Relaxed structures: BaPbTi2O6

The amount of N in BaPbTi2O6 was varied, by putting it in place of one O atom (site 4 of 4) in cells of 20 and 10 atoms. In each cell the atoms and the lattice relaxed.

N substituting for O (site 4 of 4) in BaPbTi2O6 (Pmm2), 8.33% N, spin-polarized, relaxed in PBEsol (Quantum ESPRESSO):
{"group": "Amm2", "cell": {"a": 7.829, "b": 7.762, "c": 8.547}, "sites": [["Ba", "4e", 0.5, 0.2479, 0.7771], ["N", "2b", 0.5, 0, 0.0153], ["O", "2a", 0, 0, 0.4964], ["O", "2a", 0, 0, 0.9927], ["O", "2b", 0.5, 0, 0.5122], ["O", "4c", 0.2438, 0, 0.2563], ["O", "4c", 0.2447, 0, 0.7431], ["O", "8f", 0.2511, 0.247, 0.0056], ["Pb", "4d", 0, 0.2457, 0.8126], ["Ti", "4c", 0.2452, 0, 0.0463], ["Ti", "4c", 0.2484, 0, 0.5353]]}

N substituting for O (site 4 of 4) in BaPbTi2O6 (Pmm2), 16.7% N, spin-polarized, relaxed in PBEsol (Quantum ESPRESSO):
10
Lattice="-3.9078 0 0 0 0 -4.1439 0 -7.9475 0" pbc="T T T"
Ti -1.954 -5.995 -2.377
Ti -1.954 -1.952 -2.377
N -1.954 -3.974 -2.194
O 0 -5.968 -2.132
O 0 -1.979 -2.132
O -1.954 0 -2.041
Pb 0 0 -0.48
Ba 0 -3.974 -0.193
O -1.954 -6.003 -0.04
O -1.954 -1.945 -0.04
